Hf2W2N3 (Imm2)

The starting structure is that of Hf4N3 (I4/mmm), with 1/2 of the Hf replaced by W in one ordered arrangement.

We optimised the atoms and lattice with plane-wave r2SCAN in our DFT code, keeping the symmetry. For comparison we relaxed it with PBEsol (our DFT code).

Computing times, on virtual CPUs of a shared AMD EPYC server
Method | k-points | One run
r2SCAN (our DFT code) | 12×12×12 | 3.9 min on 1 CPU
PBEsol (our DFT code) | 12×12×12 | 2.3 min on 1 CPU
OFR2 (VASP) | 12×12×12 | not given
r2SCAN+SOC (our DFT code) | 12×12×12 | 2.6 min on 4 CPUs
HSE12 (our DFT code) | 10×10×10 | 75 s on 12 CPUs
HSE06 (our DFT code) | 10×10×10 | 63 s on 12 CPUs
One run is the wall time to compute the 7-atom cell from scratch, at fixed geometry with those k-points, plus any analysis of its bands, orbitals and charges, which differs between methods.

The resistivity is only the part that phonons cause in a perfect, ordered crystal, by the Boltzmann equation with harmonic phonons and no thermal expansion. In tests, half of 74 compounds measured 1.1 to 2 times r2SCAN's value, or 1.2 to 2.1 times PBEsol's, in part from their defects. A quarter measured more, carbides often several times as much, and a few about a third less than was computed. Spin-orbit coupling is left out, and can matter with Hf or W: in tests with Ta, W, Re, Ir and Pt, leaving it out put the resistivity 4 to 36% low. With a mean free path under about 3 nm a real metal's resistivity begins to saturate. That is left out, and may be why PBEsol puts titanium's and vanadium's about 25% high. Vanadium's is 60% high in r2SCAN, which makes its coupling too strong. The mean over directions is the inverse of the mean conductivity, and is near a polycrystal's value.

The crystal is orthorhombic (Imm2). Its primitive cell in POSCAR format:
Hf2W2N3
1.0
-2.2045 2.1852 4.3447
2.2045 -2.1852 4.3447
2.2045 2.1852 -4.3447
N Hf W
3 2 2
Direct
0.2575 0.7575 0.5
0.7615 0.2615 0.5
0.4892 0.4892 0
0.5055 0.0055 0.5
0.7518 0.7518 0
0.2229 0.2229 0
0.0116 0.5116 0.5

Formation energy (eV/atom): r2SCAN gives −0.877, PBEsol gives −0.930
Volume per atom (Å³): r2SCAN gives 11.96, PBEsol gives 11.75
Resistivity from phonons at 300 K (mean over directions), in μΩ cm: PBEsol gives 50.4
Bulk modulus (GPa): PBEsol gives 305

It has no band gap in r2SCAN, and the states at the Fermi level are mainly W d and Hf d. It has none in HSE12 or HSE06 either.

At 0 K, r2SCAN finds no imaginary vibration in a supercell of 448 atoms.